Relaxed structures: WMoS3Se

Biaxial strain was applied to WMoS3Se in the (100) plane. Positive strain is tensile. Indices refer to the conventional cell of the ordered crystal (Cm). On the hexagonal axes of the simpler crystal in which Mo and W aren't told apart, (100) is of the type {0001}. The atoms and the rest of the lattice relaxed, so that the only stress is the imposed one.

WMoS3Se (Cm), relaxed in PBE+D3(BJ) (VASP):
{"group": "Cm", "cell": {"a": 24.424, "b": 3.186, "c": 5.52, "beta": 94.32}, "sites": [["Mo", "2a", 0.2518, 0.5, 0.2497], ["Mo", "2a", 0.4967, 0.5, 0.9979], ["S", "2a", 0.188, 0, 0.0625], ["S", "2a", 0.188, 0.5, 0.563], ["S", "2a", 0.3159, 0, 0.1052], ["S", "2a", 0.3159, 0.5, 0.6054], ["S", "2a", 0.4332, 0.5, 0.3109], ["S", "2a", 0.4333, 0, 0.8112], ["Se", "2a", 0.0674, 0, 0.3552], ["Se", "2a", 0.0676, 0.5, 0.8562], ["W", "2a", 0.2519, 0, 0.7518], ["W", "2a", 0.4964, 0, 0.4998]]}

WMoS3Se (Cm), -3% biaxial strain in the (100) plane, relaxed in PBE+D3(BJ) (VASP):
{"group": "Cm", "cell": {"a": 24.813, "b": 3.091, "c": 5.354, "beta": 94.12}, "sites": [["Mo", "2a", 0.2519, 0.5, 0.2499], ["Mo", "2a", 0.4967, 0.5, 0.9982], ["S", "2a", 0.1877, 0.5, 0.5623], ["S", "2a", 0.1877, 0, 0.0628], ["S", "2a", 0.3162, 0, 0.1057], ["S", "2a", 0.3163, 0.5, 0.605], ["S", "2a", 0.4327, 0.5, 0.3103], ["S", "2a", 0.4328, 0, 0.8116], ["Se", "2a", 0.0678, 0, 0.3551], ["Se", "2a", 0.0679, 0.5, 0.8566], ["W", "2a", 0.2519, 0, 0.7515], ["W", "2a", 0.4964, 0, 0.4997]]}

WMoS3Se (Cm), -1.5% biaxial strain in the (100) plane, relaxed in PBE+D3(BJ) (VASP):
{"group": "Cm", "cell": {"a": 24.614, "b": 3.138, "c": 5.437, "beta": 94.22}, "sites": [["Mo", "2a", 0.2519, 0.5, 0.2498], ["Mo", "2a", 0.4967, 0.5, 0.9981], ["S", "2a", 0.1879, 0, 0.0626], ["S", "2a", 0.1879, 0.5, 0.5626], ["S", "2a", 0.3161, 0, 0.1055], ["S", "2a", 0.3161, 0.5, 0.6052], ["S", "2a", 0.433, 0.5, 0.3106], ["S", "2a", 0.433, 0, 0.8114], ["Se", "2a", 0.0676, 0, 0.3552], ["Se", "2a", 0.0677, 0.5, 0.8565], ["W", "2a", 0.2519, 0, 0.7516], ["W", "2a", 0.4964, 0, 0.4997]]}

WMoS3Se (Cm), +1.5% biaxial strain in the (100) plane, relaxed in PBE+D3(BJ) (VASP):
{"group": "Cm", "cell": {"a": 24.236, "b": 3.234, "c": 5.603, "beta": 94.42}, "sites": [["Mo", "2a", 0.2518, 0.5, 0.2496], ["Mo", "2a", 0.4968, 0.5, 0.9978], ["S", "2a", 0.1881, 0, 0.0623], ["S", "2a", 0.1882, 0.5, 0.5633], ["S", "2a", 0.3157, 0.5, 0.6057], ["S", "2a", 0.3157, 0, 0.1049], ["S", "2a", 0.4335, 0.5, 0.3112], ["S", "2a", 0.4335, 0, 0.811], ["Se", "2a", 0.0672, 0, 0.3553], ["Se", "2a", 0.0674, 0.5, 0.856], ["W", "2a", 0.2519, 0, 0.7519], ["W", "2a", 0.4964, 0, 0.4999]]}

WMoS3Se (Cm), +3% biaxial strain in the (100) plane, relaxed in PBE+D3(BJ) (VASP):
{"group": "Cm", "cell": {"a": 24.054, "b": 3.282, "c": 5.685, "beta": 94.52}, "sites": [["Mo", "2a", 0.0032, 0, 0.0022], ["Mo", "2a", 0.2482, 0, 0.7506], ["S", "2a", 0.0663, 0.5, 0.1892], ["S", "2a", 0.0663, 0, 0.6884], ["S", "2a", 0.1845, 0.5, 0.8955], ["S", "2a", 0.1845, 0, 0.3941], ["S", "2a", 0.3117, 0, 0.4364], ["S", "2a", 0.3118, 0.5, 0.9381], ["Se", "2a", 0.4327, 0, 0.1442], ["Se", "2a", 0.4329, 0.5, 0.6445], ["W", "2a", 0.0035, 0.5, 0.5], ["W", "2a", 0.2482, 0.5, 0.248]]}

WMoS3Se (Cm), +3% biaxial strain in the (100) plane, other dimensions held, relaxed in PBE+D3(BJ) (VASP):
{"group": "Cm", "cell": {"a": 24.428, "b": 3.282, "c": 5.685, "beta": 94.44}, "sites": [["Mo", "2a", 0.0031, 0, 0.0022], ["Mo", "2a", 0.2482, 0, 0.7506], ["S", "2a", 0.0654, 0.5, 0.1889], ["S", "2a", 0.0654, 0, 0.6881], ["S", "2a", 0.1854, 0.5, 0.8958], ["S", "2a", 0.1854, 0, 0.3944], ["S", "2a", 0.3108, 0, 0.4361], ["S", "2a", 0.3109, 0.5, 0.9378], ["Se", "2a", 0.4337, 0, 0.1446], ["Se", "2a", 0.4339, 0.5, 0.6448], ["W", "2a", 0.0035, 0.5, 0.5], ["W", "2a", 0.2482, 0.5, 0.248]]}
